Relaxed structures: Ba3Ga4Si2

One point defect at a time was put into Ba3Ga4Si2: Si vacancy; Ga vacancy (next to 1 Ga and 2 Si); Si interstitial. The perfect cell has 27 atoms. Its lattice was held, and the atoms relaxed.

Ba3Ga4Si2 (C2/m), relaxed in PBEsol:
{"group": "C2/m", "cell": {"a": 12.477, "b": 4.278, "c": 8.945, "beta": 92.23}, "sites": [["Ba", "2a", 0, 0, 0], ["Ba", "4i", 0.1696, 0.5, 0.6658], ["Ga", "4i", 0.0541, 0, 0.3876], ["Ga", "4i", 0.2243, 0.5, 0.0566], ["Si", "4i", 0.1114, 0.5, 0.2767]]}

A neutral Si vacancy in Ba3Ga4Si2 (C2/m), 27-atom cell, relaxed in r2SCAN:
26
Lattice="0.25 0 -9.041 6.346 -6.4606 0.0356 -6.346 -6.4606 -0.0356" pbc="T T T"
Ga -3.271 -8.626 -8.552
Ga -3.271 -4.295 -8.552
Ga 3.083 -6.461 -8.516
Si 1.591 -10.78 -6.551
Si 1.591 -2.141 -6.551
Si 1.584 -6.461 -6.545
Ba 4.357 -8.616 -5.992
Ba -1.956 -6.461 -5.959
Ba 4.357 -4.305 -5.992
Ga -5.502 -6.461 -5.565
Ga 0.838 -8.632 -5.547
Ga 0.838 -4.289 -5.547
Ga -0.542 -8.678 -3.491
Ga 5.745 -6.461 -3.475
Ga -0.542 -4.243 -3.491
Ba -4.057 -8.606 -3.025
Ba 2.157 -6.461 -3.031
Ba -4.057 -4.315 -3.025
Si -1.349 -10.799 -2.527
Si -1.349 -2.122 -2.527
Ga 3.523 -8.597 -0.494
Ga -2.866 -6.461 -0.455
Ga 3.523 -4.324 -0.494
Ba -0.038 -8.602 -0.033
Ba 6.342 -6.461 0.022
Ba -0.038 -4.319 -0.033

A neutral Si vacancy in Ba3Ga4Si2 (C2/m), 27-atom cell, relaxed in PBEsol:
26
Lattice="0.322 0 -8.9388 6.2384 -6.4166 -0.0183 -6.2384 -6.4166 0.0183" pbc="T T T"
Ga -3.141 -8.559 -8.422
Ga 3.111 -6.417 -8.432
Ga -3.141 -4.274 -8.422
Si 1.608 -10.708 -6.489
Si 1.616 -6.417 -6.476
Si 1.608 -2.125 -6.489
Ba 4.327 -8.56 -5.96
Ba 4.327 -4.273 -5.96
Ba -1.88 -6.417 -5.88
Ga 0.868 -8.57 -5.486
Ga -5.375 -6.417 -5.468
Ga 0.868 -4.263 -5.486
Ga 5.673 -6.417 -3.488
Ga -0.513 -8.59 -3.431
Ga -0.513 -4.244 -3.431
Ba -3.969 -8.545 -2.962
Ba 2.164 -6.417 -3.011
Ba -3.969 -4.288 -2.962
Si -1.305 -10.715 -2.488
Si -1.305 -2.118 -2.488
Ga 3.471 -8.543 -0.52
Ga -2.779 -6.417 -0.466
Ga 3.471 -4.29 -0.52
Ba -0.027 -8.546 -0.019
Ba 6.237 -6.417 -0.04
Ba -0.027 -4.287 -0.019

A neutral Ga vacancy (next to 1 Ga and 2 Si) in Ba3Ga4Si2 (C2/m), 27-atom cell, relaxed in r2SCAN:
26
Lattice="0.25 0 -9.041 6.346 -6.4606 0.0356 -6.346 -6.4606 -0.0356" pbc="T T T"
Ba -6.025 -6.461 -8.9
Ga -3.27 -8.666 -8.54
Ga 3.09 -6.461 -8.524
Ga -3.27 -4.256 -8.54
Si 1.631 -10.658 -6.525
Si 1.605 -6.461 -6.537
Si 1.631 -2.263 -6.525
Ba -1.89 -10.818 -6.02
Ba -2.188 -6.461 -6.028
Ba -1.89 -2.103 -6.02
Ga 0.856 -8.566 -5.58
Ga 0.856 -4.355 -5.58
Ga -0.602 -8.594 -3.533
Ga -0.602 -4.327 -3.533
Ga 5.916 -6.461 -3.246
Ba 2.16 -10.79 -3.097
Ba 2.16 -2.131 -3.097
Ba 2.237 -6.461 -3.01
Si -1.409 -10.757 -2.549
Si -1.354 -6.461 -2.498
Si -1.409 -2.164 -2.549
Ga 3.512 -8.614 -0.521
Ga -2.843 -6.461 -0.517
Ga 3.512 -4.308 -0.521
Ba -0.004 -8.617 -0.007
Ba -0.004 -4.304 -0.007

A neutral Ga vacancy (next to 1 Ga and 2 Si) in Ba3Ga4Si2 (C2/m), 27-atom cell, relaxed in PBEsol:
26
Lattice="0.322 0 -8.9388 6.2384 -6.4166 -0.0183 -6.2384 -6.4166 0.0183" pbc="T T T"
Ba -5.866 -6.417 -8.747
Ga 3.095 -6.417 -8.454
Ga -3.145 -8.601 -8.4
Ga -3.145 -4.232 -8.4
Si 1.624 -6.417 -6.484
Si 1.661 -10.607 -6.448
Si 1.661 -2.226 -6.448
Ba -2.076 -6.417 -5.93
Ba 4.437 -4.343 -5.949
Ba -1.802 -2.074 -5.931
Ga 0.889 -8.515 -5.521
Ga 0.889 -4.318 -5.521
Ga -0.566 -8.538 -3.486
Ga -0.566 -4.296 -3.486
Ga 5.84 -6.417 -3.297
Ba 2.162 -10.713 -3.074
Ba 2.162 -2.12 -3.074
Ba 2.218 -6.417 -3.007
Si -1.355 -10.685 -2.509
Si -1.299 -6.417 -2.452
Si -1.355 -2.149 -2.509
Ga 3.451 -8.553 -0.554
Ga 3.451 -4.28 -0.554
Ga -2.805 -6.417 -0.499
Ba -0.009 -8.559 -0.008
Ba -0.009 -4.274 -0.008

A neutral Si interstitial in Ba3Ga4Si2 (C2/m), 27-atom cell, relaxed in r2SCAN:
28
Lattice="0.25 0 -9.041 6.346 -6.4606 0.0356 -6.346 -6.4606 -0.0356" pbc="T T T"
Ba -5.96 -6.461 -9.068
Ba 0.353 -8.773 -8.858
Ba 0.353 -4.148 -8.858
Ga -3.158 -8.633 -8.526
Ga 3.135 -6.461 -8.472
Ga -3.158 -4.288 -8.526
Si 1.67 -10.784 -6.476
Si 1.726 -6.461 -6.475
Si 1.67 -2.137 -6.476
Ba -1.851 -6.461 -6.242
Ba -1.886 -10.715 -5.929
Ba -1.886 -2.206 -5.929
Ga 0.941 -8.567 -5.468
Ga -5.353 -6.461 -5.475
Ga 0.941 -4.354 -5.468
Ga -0.62 -8.461 -3.421
Ga 5.825 -6.461 -3.448
Ga -0.62 -4.46 -3.421
Si -2.261 -6.461 -3.164
Ba 2.473 -6.461 -3.036
Ba 2.112 -10.552 -2.94
Ba 2.112 -2.37 -2.94
Si -1.291 -10.744 -2.424
Si -1.291 -2.177 -2.424
Si -0.362 -6.461 -1.8
Ga -2.672 -6.461 -0.613
Ga 3.609 -8.59 -0.39
Ga 3.609 -4.332 -0.39

A neutral Si interstitial in Ba3Ga4Si2 (C2/m), 27-atom cell, relaxed in PBEsol:
28
Lattice="0.322 0 -8.9388 6.2384 -6.4166 -0.0183 -6.2384 -6.4166 0.0183" pbc="T T T"
Ba -5.787 -6.417 -8.896
Ba 0.407 -8.727 -8.764
Ba 0.407 -4.106 -8.764
Ga -3.032 -8.571 -8.392
Ga 3.096 -6.417 -8.435
Ga -3.032 -4.262 -8.392
Si 1.702 -10.709 -6.41
Si 1.749 -6.417 -6.42
Si 1.702 -2.124 -6.41
Ba -1.743 -6.417 -6.164
Ba -1.797 -10.656 -5.848
Ba -1.797 -2.177 -5.848
Ga 0.97 -8.515 -5.412
Ga 0.97 -4.318 -5.412
Ga -5.141 -6.417 -5.313
Ga -0.593 -8.399 -3.377
Ga 5.759 -6.417 -3.449
Ga -0.593 -4.434 -3.377
Si -2.239 -6.417 -3.144
Ba 2.452 -6.417 -3.041
Ba 2.105 -10.463 -2.908
Ba 2.105 -2.37 -2.908
Si -1.246 -10.674 -2.39
Si -1.246 -2.159 -2.39
Si -0.311 -6.417 -1.756
Ga -2.618 -6.417 -0.6
Ga 3.547 -8.525 -0.423
Ga 3.547 -4.308 -0.423
